Relaxed structures: Pt3TeS2Se3

In Pt3TeS2Se3, a fraction x of the S atoms was replaced by O. Every composition used one cell of 9 atoms with 2 of these sites, and the atoms and the lattice relaxed.

Pt3TeS2Se3 (Cm), relaxed in r2SCAN+rVV10:
{"group": "Cm", "cell": {"a": 12.452, "b": 3.719, "c": 8.341, "beta": 98.4}, "sites": [["Pt", "2a", 0.0049, 0, 0.005], ["Pt", "2a", 0.1622, 0.5, 0.3215], ["Pt", "2a", 0.3352, 0, 0.6707], ["S", "2a", 0.1895, 0, 0.1401], ["S", "2a", 0.4803, 0, 0.1821], ["Se", "2a", 0.0306, 0.5, 0.8136], ["Se", "2a", 0.3129, 0.5, 0.8663], ["Se", "2a", 0.3539, 0.5, 0.4708], ["Te", "2a", 0.1304, 0, 0.5301]]}

Pt3TeSOSe3 (Cm), relaxed in rVV10:
{"group": "Cm", "cell": {"a": 12.366, "b": 3.752, "c": 8.169, "beta": 96.86}, "sites": [["O", "2a", 0.1687, 0, 0.1479], ["Pt", "2a", 0.0073, 0, 0.0136], ["Pt", "2a", 0.1602, 0.5, 0.3123], ["Pt", "2a", 0.3404, 0, 0.6671], ["S", "2a", 0.4744, 0, 0.1906], ["Se", "2a", 0.0408, 0.5, 0.8155], ["Se", "2a", 0.3155, 0.5, 0.8736], ["Se", "2a", 0.3583, 0.5, 0.4535], ["Te", "2a", 0.1346, 0, 0.5258]]}

Pt3TeO2Se3 (Cm), relaxed in rVV10:
{"group": "Cm", "cell": {"a": 12.419, "b": 3.667, "c": 7.847, "beta": 96.5}, "sites": [["O", "2a", 0.1708, 0, 0.1337], ["O", "2a", 0.4998, 0, 0.1847], ["Pt", "2a", 0.0079, 0, 0.0216], ["Pt", "2a", 0.1609, 0.5, 0.3026], ["Pt", "2a", 0.3344, 0, 0.6725], ["Se", "2a", 0.03, 0.5, 0.82], ["Se", "2a", 0.3126, 0.5, 0.8961], ["Se", "2a", 0.3537, 0.5, 0.4448], ["Te", "2a", 0.1298, 0, 0.524]]}
